Relaxed structures: Hf3CSb

In Hf3CSb, one C atom in 6 was replaced by B, O or Cl. All runs used one cell of 30 atoms, in which the atoms and the lattice relaxed.

Hf3CSb (Cmcm), relaxed in PBEsol:
{"group": "Cmcm", "cell": {"a": 3.485, "b": 11.429, "c": 8.833}, "sites": [["C", "4a", 0, 0, 0], ["Hf", "4c", 0, 0.0455, 0.25], ["Hf", "8f", 0, 0.3753, 0.0482], ["Sb", "4c", 0, 0.2535, 0.75]]}

Hf3CSb (Cmcm), relaxed in r2SCAN+D3(BJ)-ATM:
{"group": "Cmcm", "cell": {"a": 3.515, "b": 11.442, "c": 8.864}, "sites": [["C", "4a", 0, 0, 0], ["Hf", "4c", 0, 0.046, 0.25], ["Hf", "8f", 0, 0.3748, 0.0487], ["Sb", "4c", 0, 0.2538, 0.75]]}

Hf3CSb (Cmcm), relaxed in HSEsol:
{"group": "Cmcm", "cell": {"a": 3.498, "b": 11.381, "c": 8.824}, "sites": [["C", "4a", 0, 0, 0], ["Hf", "4c", 0, 0.0466, 0.25], ["Hf", "8f", 0, 0.3749, 0.0487], ["Sb", "4c", 0, 0.2533, 0.75]]}

Hf3CSb (Cmcm), relaxed in HSE06:
{"group": "Cmcm", "cell": {"a": 3.523, "b": 11.488, "c": 8.879}, "sites": [["C", "4a", 0, 0, 0], ["Hf", "4c", 0, 0.0466, 0.25], ["Hf", "8f", 0, 0.3752, 0.0489], ["Sb", "4c", 0, 0.2536, 0.75]]}

B substituting for C in Hf3CSb (Cmcm), 1 in 6, relaxed in r2SCAN:
{"group": "C2/m", "cell": {"a": 11.452, "b": 10.624, "c": 8.93, "beta": 90.4}, "sites": [["B", "2a", 0, 0, 0], ["C", "2c", 0, 0, 0.5], ["C", "4g", 0, 0.3352, 0], ["C", "4h", 0, 0.3339, 0.5], ["Hf", "4i", 0.045, 0, 0.2542], ["Hf", "4i", 0.125, 0.5, 0.9501], ["Hf", "4i", 0.1254, 0.5, 0.5474], ["Hf", "8j", 0.0463, 0.3347, 0.2511], ["Hf", "8j", 0.1252, 0.1679, 0.5468], ["Hf", "8j", 0.1264, 0.1709, 0.9507], ["Sb", "4i", 0.249, 0.5, 0.2495], ["Sb", "8j", 0.2457, 0.1664, 0.2508]]}

B substituting for C in Hf3CSb (Cmcm), 1 in 6, relaxed in PBEsol:
{"group": "C2/m", "cell": {"a": 11.38, "b": 10.514, "c": 8.883, "beta": 90.37}, "sites": [["B", "2a", 0, 0, 0], ["C", "2c", 0, 0, 0.5], ["C", "4g", 0, 0.3351, 0], ["C", "4h", 0, 0.3339, 0.5], ["Hf", "4i", 0.0444, 0, 0.2542], ["Hf", "4i", 0.125, 0.5, 0.9509], ["Hf", "4i", 0.1253, 0.5, 0.5466], ["Hf", "8j", 0.0456, 0.3346, 0.2509], ["Hf", "8j", 0.1251, 0.1678, 0.5462], ["Hf", "8j", 0.1266, 0.1711, 0.9517], ["Sb", "4i", 0.2495, 0.5, 0.2493], ["Sb", "8j", 0.2462, 0.1663, 0.251]]}

B substituting for C in Hf3CSb (Cmcm), 1 in 6, relaxed in r2SCAN+D3(BJ)-ATM:
{"group": "C2/m", "cell": {"a": 11.406, "b": 10.598, "c": 8.913, "beta": 90.39}, "sites": [["B", "2a", 0, 0, 0], ["C", "2c", 0, 0, 0.5], ["C", "4g", 0, 0.3352, 0], ["C", "4h", 0, 0.3339, 0.5], ["Hf", "4i", 0.045, 0, 0.2541], ["Hf", "4i", 0.1253, 0.5, 0.9504], ["Hf", "4i", 0.1257, 0.5, 0.5472], ["Hf", "8j", 0.0462, 0.3346, 0.2511], ["Hf", "8j", 0.1256, 0.1678, 0.5466], ["Hf", "8j", 0.1268, 0.1708, 0.951], ["Sb", "4i", 0.249, 0.5, 0.2495], ["Sb", "8j", 0.246, 0.1664, 0.2508]]}

B substituting for C in Hf3CSb (Cmcm), 1 in 6, relaxed in HSE06:
{"group": "C2/m", "cell": {"a": 11.452, "b": 10.625, "c": 8.927, "beta": 90.45}, "sites": [["B", "2a", 0, 0, 0], ["C", "2c", 0, 0, 0.5], ["C", "4g", 0, 0.3353, 0], ["C", "4h", 0, 0.334, 0.5], ["Hf", "4i", 0.0457, 0, 0.2544], ["Hf", "4i", 0.1249, 0.5, 0.9502], ["Hf", "4i", 0.1254, 0.5, 0.5472], ["Hf", "8j", 0.0468, 0.3345, 0.2512], ["Hf", "8j", 0.1252, 0.1678, 0.5464], ["Hf", "8j", 0.1264, 0.1709, 0.9509], ["Sb", "4i", 0.2493, 0.5, 0.2495], ["Sb", "8j", 0.2462, 0.1664, 0.2508]]}

O substituting for C in Hf3CSb (Cmcm), 1 in 6, relaxed in r2SCAN:
{"group": "C2/m", "cell": {"a": 11.465, "b": 10.581, "c": 8.846, "beta": 90.29}, "sites": [["C", "2c", 0, 0, 0.5], ["C", "4g", 0, 0.3337, 0], ["C", "4h", 0, 0.3331, 0.5], ["Hf", "4i", 0.0452, 0, 0.7497], ["Hf", "4i", 0.1248, 0.5, 0.4502], ["Hf", "4i", 0.1265, 0.5, 0.0481], ["Hf", "8j", 0.0469, 0.3344, 0.7503], ["Hf", "8j", 0.1251, 0.1671, 0.4503], ["Hf", "8j", 0.1276, 0.1722, 0.0473], ["O", "2a", 0, 0, 0], ["Sb", "4i", 0.2478, 0.5, 0.7515], ["Sb", "8j", 0.2448, 0.1658, 0.7488]]}

O substituting for C in Hf3CSb (Cmcm), 1 in 6, relaxed in PBEsol:
{"group": "C2/m", "cell": {"a": 11.394, "b": 10.472, "c": 8.801, "beta": 90.27}, "sites": [["C", "2c", 0, 0, 0.5], ["C", "4g", 0, 0.3337, 0], ["C", "4h", 0, 0.3332, 0.5], ["Hf", "4i", 0.0447, 0, 0.7496], ["Hf", "4i", 0.1248, 0.5, 0.4507], ["Hf", "4i", 0.1264, 0.5, 0.0475], ["Hf", "8j", 0.0463, 0.3344, 0.7502], ["Hf", "8j", 0.125, 0.1669, 0.4509], ["Hf", "8j", 0.1268, 0.1712, 0.0471], ["O", "2a", 0, 0, 0], ["Sb", "4i", 0.2478, 0.5, 0.751], ["Sb", "8j", 0.2453, 0.1659, 0.7492]]}

O substituting for C in Hf3CSb (Cmcm), 1 in 6, relaxed in r2SCAN+D3(BJ)-ATM:
{"group": "C2/m", "cell": {"a": 11.419, "b": 10.551, "c": 8.829, "beta": 90.29}, "sites": [["C", "2c", 0, 0, 0.5], ["C", "4g", 0, 0.3336, 0], ["C", "4h", 0, 0.3331, 0.5], ["Hf", "4i", 0.0452, 0, 0.7497], ["Hf", "4i", 0.1251, 0.5, 0.4504], ["Hf", "4i", 0.1268, 0.5, 0.0479], ["Hf", "8j", 0.0468, 0.3344, 0.7503], ["Hf", "8j", 0.1254, 0.1671, 0.4505], ["Hf", "8j", 0.1277, 0.172, 0.0473], ["O", "2a", 0, 0, 0], ["Sb", "4i", 0.2478, 0.5, 0.7514], ["Sb", "8j", 0.245, 0.1658, 0.7489]]}

O substituting for C in Hf3CSb (Cmcm), 1 in 6, relaxed in HSE06:
{"group": "C2/m", "cell": {"a": 11.472, "b": 10.569, "c": 8.843, "beta": 90.3}, "sites": [["C", "2c", 0, 0, 0.5], ["C", "4g", 0, 0.3336, 0], ["C", "4h", 0, 0.3332, 0.5], ["Hf", "4i", 0.0458, 0, 0.7497], ["Hf", "4i", 0.1247, 0.5, 0.45], ["Hf", "4i", 0.1266, 0.5, 0.0481], ["Hf", "8j", 0.0474, 0.3344, 0.7504], ["Hf", "8j", 0.125, 0.1672, 0.4503], ["Hf", "8j", 0.1277, 0.1722, 0.0474], ["O", "2a", 0, 0, 0], ["Sb", "4i", 0.248, 0.5, 0.7514], ["Sb", "8j", 0.2449, 0.1658, 0.7488]]}

Cl substituting for C in Hf3CSb (Cmcm), 1 in 6, relaxed in r2SCAN:
{"group": "C2/m", "cell": {"a": 11.523, "b": 10.693, "c": 8.944, "beta": 90.78}, "sites": [["C", "2c", 0, 0, 0.5], ["C", "4g", 0, 0.3363, 0], ["C", "4h", 0, 0.3343, 0.5], ["Cl", "2a", 0, 0, 0], ["Hf", "4i", 0.0465, 0, 0.2689], ["Hf", "4i", 0.1252, 0.5, 0.5481], ["Hf", "4i", 0.1257, 0.5, 0.9507], ["Hf", "8j", 0.0475, 0.3386, 0.253], ["Hf", "8j", 0.1255, 0.1706, 0.5505], ["Hf", "8j", 0.1331, 0.1861, 0.9495], ["Sb", "4i", 0.2489, 0, 0.754], ["Sb", "8j", 0.2409, 0.164, 0.2532]]}

Cl substituting for C in Hf3CSb (Cmcm), 1 in 6, relaxed in PBEsol:
{"group": "C2/m", "cell": {"a": 11.431, "b": 10.581, "c": 8.897, "beta": 90.64}, "sites": [["C", "2c", 0, 0, 0.5], ["C", "4g", 0, 0.3366, 0], ["C", "4h", 0, 0.3342, 0.5], ["Cl", "2a", 0, 0, 0], ["Hf", "4i", 0.046, 0, 0.2671], ["Hf", "4i", 0.1253, 0.5, 0.5477], ["Hf", "4i", 0.126, 0.5, 0.9511], ["Hf", "8j", 0.0467, 0.338, 0.2525], ["Hf", "8j", 0.1252, 0.1698, 0.5499], ["Hf", "8j", 0.1325, 0.1844, 0.9502], ["Sb", "4i", 0.2492, 0, 0.7531], ["Sb", "8j", 0.242, 0.1643, 0.2533]]}

Cl substituting for C in Hf3CSb (Cmcm), 1 in 6, relaxed in r2SCAN+D3(BJ)-ATM:
{"group": "C2/m", "cell": {"a": 11.475, "b": 10.66, "c": 8.926, "beta": 90.73}, "sites": [["C", "2c", 0, 0, 0.5], ["C", "4g", 0, 0.3362, 0], ["C", "4h", 0, 0.3342, 0.5], ["Cl", "2a", 0, 0, 0], ["Hf", "4i", 0.0464, 0, 0.2685], ["Hf", "4i", 0.1256, 0.5, 0.5479], ["Hf", "4i", 0.1261, 0.5, 0.9509], ["Hf", "8j", 0.0474, 0.3383, 0.2529], ["Hf", "8j", 0.1258, 0.1704, 0.5504], ["Hf", "8j", 0.1333, 0.1854, 0.9496], ["Sb", "4i", 0.249, 0, 0.7537], ["Sb", "8j", 0.2412, 0.164, 0.2532]]}

Cl substituting for C in Hf3CSb (Cmcm), 1 in 6, relaxed in HSEsol:
{"group": "C2/m", "cell": {"a": 11.427, "b": 10.59, "c": 8.88, "beta": 90.68}, "sites": [["C", "2c", 0, 0, 0.5], ["C", "4g", 0, 0.336, 0], ["C", "4h", 0, 0.3343, 0.5], ["Cl", "2a", 0, 0, 0], ["Hf", "4i", 0.0472, 0, 0.2674], ["Hf", "4i", 0.1254, 0.5, 0.5484], ["Hf", "4i", 0.1263, 0.5, 0.9512], ["Hf", "8j", 0.0479, 0.3379, 0.2527], ["Hf", "8j", 0.1256, 0.17, 0.5503], ["Hf", "8j", 0.1332, 0.1842, 0.95], ["Sb", "4i", 0.2492, 0, 0.7533], ["Sb", "8j", 0.2419, 0.1643, 0.2529]]}

Cl substituting for C in Hf3CSb (Cmcm), 1 in 6, relaxed in HSE06:
{"group": "C2/m", "cell": {"a": 11.551, "b": 10.669, "c": 8.934, "beta": 90.82}, "sites": [["C", "2c", 0, 0, 0.5], ["C", "4g", 0, 0.3361, 0], ["C", "4h", 0, 0.3343, 0.5], ["Cl", "2a", 0, 0, 0], ["Hf", "4i", 0.0469, 0, 0.2684], ["Hf", "4i", 0.125, 0.5, 0.5487], ["Hf", "4i", 0.1257, 0.5, 0.9508], ["Hf", "8j", 0.048, 0.3384, 0.253], ["Hf", "8j", 0.1252, 0.1706, 0.5507], ["Hf", "8j", 0.1332, 0.1857, 0.9496], ["Sb", "4i", 0.249, 0, 0.7541], ["Sb", "8j", 0.2409, 0.1641, 0.2529]]}
